Relaxed structures: MnFeCo5Ni

In MnFeCo5Ni, a fraction x of the Ni atoms was replaced by Pd. Every composition used one cell of 16 atoms with 2 of these sites, and the atoms and the lattice relaxed.

MnFeCo5Ni (P4/mmm), spin-polarized, relaxed in PBEsol (VASP):
{"group": "P4/mmm", "cell": {"a": 3.473, "c": 6.883}, "sites": [["Co", "1c", 0.5, 0.5, 0], ["Co", "4i", 0, 0.5, 0.2471], ["Fe", "1b", 0, 0, 0.5], ["Mn", "1a", 0, 0, 0], ["Ni", "1d", 0.5, 0.5, 0.5]]}

MnFeCo5Pd (P4/mmm), spin-polarized, relaxed in PBEsol (VASP):
{"group": "P4/mmm", "cell": {"a": 3.547, "c": 6.992}, "sites": [["Co", "1c", 0.5, 0.5, 0], ["Co", "4i", 0, 0.5, 0.2364], ["Fe", "1b", 0, 0, 0.5], ["Mn", "1a", 0, 0, 0], ["Pd", "1d", 0.5, 0.5, 0.5]]}
